Relaxed structures: Ti2NbTa2C5

A uniaxial stress strained Ti2NbTa2C5 along [1-100]. Positive strain is tensile. The atoms and the rest of the lattice relaxed, so that the only stress is the imposed one.

Ti2NbTa2C5 (R3m), relaxed in LDA (SIESTA):
{"group": "R3m", "cell": {"a": 3.089, "c": 37.73}, "sites": [["C", "3a", 0, 0, 0.0022], ["C", "3a", 0, 0, 0.1992], ["C", "3a", 0, 0, 0.4001], ["C", "3a", 0, 0, 0.6003], ["C", "3a", 0, 0, 0.7983], ["Nb", "3a", 0, 0, 0.3016], ["Ta", "3a", 0, 0, 0.4983], ["Ta", "3a", 0, 0, 0.9], ["Ti", "3a", 0, 0, 0.0987], ["Ti", "3a", 0, 0, 0.7013]]}

Ti2NbTa2C5 (R3m), -1% uniaxial strain along [1-100], relaxed in PBEsol (VASP):
{"group": "Cm", "cell": {"a": 5.328, "b": 3.113, "c": 12.815, "beta": 98.1}, "sites": [["C", "2a", 0.0014, 0, 0.0064], ["C", "2a", 0.1003, 0.5, 0.8016], ["C", "2a", 0.1995, 0, 0.5975], ["C", "2a", 0.2989, 0.5, 0.3945], ["C", "2a", 0.4, 0, 0.2002], ["Nb", "2a", 0.3013, 0, 0.9047], ["Ta", "2a", 0.4001, 0.5, 0.7004], ["Ta", "2a", 0.4987, 0, 0.495], ["Ti", "2a", 0.0989, 0, 0.2959], ["Ti", "2a", 0.2009, 0.5, 0.1038]]}

Ti2NbTa2C5 (R3m), -1% uniaxial strain along [1-100], relaxed in LDA (SIESTA):
{"group": "Cm", "cell": {"a": 5.298, "b": 3.095, "c": 12.739, "beta": 98.1}, "sites": [["C", "2a", 0.0016, 0, 0.0068], ["C", "2a", 0.1001, 0.5, 0.8008], ["C", "2a", 0.1994, 0, 0.5974], ["C", "2a", 0.2989, 0.5, 0.3948], ["C", "2a", 0.4001, 0, 0.2004], ["Nb", "2a", 0.3013, 0, 0.9047], ["Ta", "2a", 0.4001, 0.5, 0.7], ["Ta", "2a", 0.4986, 0, 0.495], ["Ti", "2a", 0.0989, 0, 0.296], ["Ti", "2a", 0.201, 0.5, 0.104]]}

Ti2NbTa2C5 (R3m), -2% uniaxial strain along [1-100], relaxed in PBEsol (VASP):
{"group": "Cm", "cell": {"a": 5.274, "b": 3.12, "c": 12.852, "beta": 98.15}, "sites": [["C", "2a", 0.0008, 0, 0.0065], ["C", "2a", 0.1001, 0.5, 0.8017], ["C", "2a", 0.1998, 0, 0.5975], ["C", "2a", 0.2995, 0.5, 0.3943], ["C", "2a", 0.4, 0, 0.2002], ["Nb", "2a", 0.3011, 0, 0.9048], ["Ta", "2a", 0.4001, 0.5, 0.7004], ["Ta", "2a", 0.4989, 0, 0.495], ["Ti", "2a", 0.0991, 0, 0.2959], ["Ti", "2a", 0.2006, 0.5, 0.1038]]}

Ti2NbTa2C5 (R3m), -2% uniaxial strain along [1-100], relaxed in LDA (SIESTA):
{"group": "Cm", "cell": {"a": 5.244, "b": 3.102, "c": 12.777, "beta": 98.15}, "sites": [["C", "2a", 0.001, 0, 0.0069], ["C", "2a", 0.0999, 0.5, 0.8008], ["C", "2a", 0.1997, 0, 0.5974], ["C", "2a", 0.2995, 0.5, 0.3946], ["C", "2a", 0.4001, 0, 0.2004], ["Nb", "2a", 0.3012, 0, 0.9047], ["Ta", "2a", 0.4001, 0.5, 0.6999], ["Ta", "2a", 0.4989, 0, 0.495], ["Ti", "2a", 0.0991, 0, 0.2961], ["Ti", "2a", 0.2006, 0.5, 0.104]]}

Ti2NbTa2C5 (R3m), -3% uniaxial strain along [1-100], relaxed in PBEsol (VASP):
{"group": "Cm", "cell": {"a": 5.221, "b": 3.126, "c": 12.89, "beta": 98.21}, "sites": [["C", "2a", 0.0002, 0, 0.0066], ["C", "2a", 0.0998, 0.5, 0.8017], ["C", "2a", 0.2, 0, 0.5975], ["C", "2a", 0.3, 0.5, 0.3942], ["C", "2a", 0.4, 0, 0.2002], ["Nb", "2a", 0.301, 0, 0.9048], ["Ta", "2a", 0.4001, 0.5, 0.7003], ["Ta", "2a", 0.4992, 0, 0.495], ["Ti", "2a", 0.0993, 0, 0.2959], ["Ti", "2a", 0.2003, 0.5, 0.1038]]}

Ti2NbTa2C5 (R3m), -3% uniaxial strain along [1-100], relaxed in LDA (SIESTA):
{"group": "Cm", "cell": {"a": 5.191, "b": 3.108, "c": 12.816, "beta": 98.22}, "sites": [["C", "2a", 0.0005, 0, 0.0071], ["C", "2a", 0.0997, 0.5, 0.8008], ["C", "2a", 0.1999, 0, 0.5974], ["C", "2a", 0.3, 0.5, 0.3945], ["C", "2a", 0.4001, 0, 0.2004], ["Nb", "2a", 0.3009, 0, 0.9048], ["Ta", "2a", 0.4001, 0.5, 0.6999], ["Ta", "2a", 0.4991, 0, 0.495], ["Ti", "2a", 0.0993, 0, 0.2961], ["Ti", "2a", 0.2004, 0.5, 0.104]]}

Ti2NbTa2C5 (R3m), -3% uniaxial strain along [1-100], other dimensions held, relaxed in PBEsol (VASP):
{"group": "Cm", "cell": {"a": 5.221, "b": 3.107, "c": 12.772, "beta": 97.83}, "sites": [["C", "2a", 0.1, 0.5, 0.7999], ["C", "2a", 0.1997, 0, 0.6063], ["C", "2a", 0.2999, 0.5, 0.4026], ["C", "2a", 0.4003, 0, 0.1981], ["C", "2a", 0.5, 0.5, 0.993], ["Nb", "2a", 0.1995, 0.5, 0.095], ["Ta", "2a", 0.0005, 0.5, 0.5052], ["Ta", "2a", 0.0999, 0, 0.2996], ["Ti", "2a", 0.2998, 0, 0.896], ["Ti", "2a", 0.4004, 0.5, 0.7043]]}

Ti2NbTa2C5 (R3m), -3% uniaxial strain along [1-100], other dimensions held, relaxed in LDA (SIESTA):
{"group": "Cm", "cell": {"a": 5.191, "b": 3.089, "c": 12.695, "beta": 97.83}, "sites": [["C", "2a", 0.0999, 0.5, 0.7996], ["C", "2a", 0.1997, 0, 0.606], ["C", "2a", 0.3001, 0.5, 0.4027], ["C", "2a", 0.4005, 0, 0.1989], ["C", "2a", 0.4997, 0.5, 0.9926], ["Nb", "2a", 0.1995, 0.5, 0.095], ["Ta", "2a", 0.0005, 0.5, 0.5052], ["Ta", "2a", 0.1, 0, 0.3001], ["Ti", "2a", 0.2996, 0, 0.8958], ["Ti", "2a", 0.4005, 0.5, 0.7041]]}
